Relaxed structures: Na2YAgI6

One point defect at a time was put into Na2YAgI6: Na vacancy (site 1 of 2); I vacancy (3-fold site). The perfect cell has 30 atoms. Its lattice was held, and the atoms relaxed.

Na2YAgI6 (R3), relaxed in r2SCAN:
{"group": "R3", "cell": {"a": 7.862, "c": 21.989}, "sites": [["Ag", "3a", 0, 0, 0.7832], ["I", "9b", 0.0064, 0.3515, 0.9323], ["I", "9b", 0.0067, 0.6964, 0.1035], ["Na", "3a", 0, 0, 0.0014], ["Na", "3a", 0, 0, 0.518], ["Y", "3a", 0, 0, 0.1938]]}

A neutral Na vacancy (site 1 of 2) in Na2YAgI6 (R3), 30-atom cell, spin-polarized, relaxed in r2SCAN:
29
Lattice="-7.8623 0 0 3.9312 -6.809 0 0 0 21.9889" pbc="T T T"
I -2.723 -4.711 2.193
I -6.65 -2.096 2.193
I -2.421 -0.002 2.193
Ag 0 -4.539 2.67
Na -3.931 -2.27 3.973
Y 0 0 4.148
I -5.13 -4.592 5.756
I -1.32 -2.147 5.756
I -5.343 -0.07 5.756
Na 0 -4.539 7.298
I 1.252 -6.608 9.567
I -2.417 -4.589 9.567
I 1.166 -2.421 9.567
Ag -3.931 -2.27 9.879
Na 0 0 11.378
Y 0 -4.539 11.543
I -1.305 -6.695 13.136
I 2.52 -4.591 13.136
I -1.215 -2.331 13.136
Na -3.931 -2.27 14.689
I -2.826 -4.495 16.973
I -6.411 -2.114 16.973
I -2.557 -0.2 16.973
Na 0 -4.539 18.622
Ag 0 0 18.71
Y -3.931 -2.27 18.802
I -5.116 -4.574 20.377
I -1.343 -2.143 20.377
I -5.335 -0.092 20.377

A neutral Na vacancy (site 1 of 2) in Na2YAgI6 (R3), 30-atom cell, spin-polarized, relaxed in PBEsol:
29
Lattice="-7.7792 0 0 3.8896 -6.737 0 0 0 21.5531" pbc="T T T"
I 1.529 -6.703 2.121
I -2.68 -4.709 2.121
I 1.151 -2.061 2.121
Ag 0 -4.491 2.485
Na -3.89 -2.246 3.818
Y 0 0 4.1
I -5.01 -4.514 5.683
I -1.365 -2.082 5.683
I -5.294 -0.141 5.683
Na 0 -4.491 7.097
I 1.207 -6.544 9.371
I -2.381 -4.51 9.371
I 1.174 -2.42 9.371
Ag -3.89 -2.246 9.59
Na 0 0 11.12
Y 0 -4.491 11.342
I -1.333 -6.585 12.929
I 2.479 -4.599 12.929
I -1.146 -2.29 12.929
Na -3.89 -2.246 14.372
I -2.836 -4.47 16.654
I -6.342 -2.046 16.654
I -2.49 -0.222 16.654
Na 0 -4.491 18.256
Ag 0 0 18.352
Y -3.89 -2.246 18.458
I -5.042 -4.55 19.999
I -1.317 -2.092 19.999
I -5.309 -0.095 19.999

A neutral I vacancy (3-fold site) in Na2YAgI6 (R3), 30-atom cell, spin-polarized, relaxed in r2SCAN:
29
Lattice="-7.8623 0 0 3.9312 -6.809 0 0 0 21.9889" pbc="T T T"
Na 0.009 -0.052 0.17
I -2.801 -4.69 2.355
I 1.201 -2.081 2.4
I -2.443 -0.053 2.363
Ag -0.039 -4.559 2.636
Na -3.972 -2.27 4.128
Y 3.891 -6.78 4.368
I -5.335 -0.035 5.92
I -5.168 -4.557 5.987
I -1.383 -2.141 5.964
Na -0.084 -4.523 7.524
Ag -3.808 -2.347 7.912
I -6.494 -2.159 9.481
I 1.004 -6.553 9.771
I -2.441 -4.288 9.905
Na 3.742 -6.686 11.148
Y 0.209 -4.083 11.339
I 2.437 -4.714 13.28
I -0.945 -2.18 13.346
Na -3.732 -2.576 14.761
I -2.799 -0.272 16.929
I -6.314 -2.423 16.962
I -2.694 -4.519 17.059
Ag -0.057 -0.184 17.459
Na 0.029 -4.634 18.78
Y -3.939 -2.354 18.973
I -1.354 -2.337 20.463
I -5.139 -0.129 20.544
I -5.247 -4.5 20.564

A neutral I vacancy (3-fold site) in Na2YAgI6 (R3), 30-atom cell, spin-polarized, relaxed in PBEsol:
29
Lattice="-7.7792 0 0 3.8896 -6.737 0 0 0 21.5531" pbc="T T T"
Na 0.019 -0.037 0.13
I -2.737 -4.666 2.335
I -2.393 -0.022 2.342
I 1.158 -2.062 2.384
Ag -0.024 -4.512 2.535
Na -3.917 -2.257 4.031
Y 3.858 -6.702 4.33
I -1.396 -2.081 5.931
I -5.266 -0.091 5.863
I -5.048 -4.492 5.966
Na -0.08 -4.481 7.357
Ag -3.782 -2.263 7.719
I -6.389 -2.16 9.254
I 0.894 -6.534 9.6
I -2.443 -4.161 9.684
Na 3.69 -6.612 10.849
Y 0.19 -4.029 11.101
I 2.385 -4.709 13.006
I -0.887 -2.135 13.101
Na -3.689 -2.585 14.428
I -6.237 -2.393 16.599
I -2.774 -0.3 16.555
I -2.715 -4.514 16.748
Ag -0.078 -0.223 16.996
Na 0.048 -4.595 18.372
Y -3.903 -2.329 18.615
I -1.322 -2.315 20.038
I -5.237 -4.376 20.246
I -5.022 -0.106 20.182
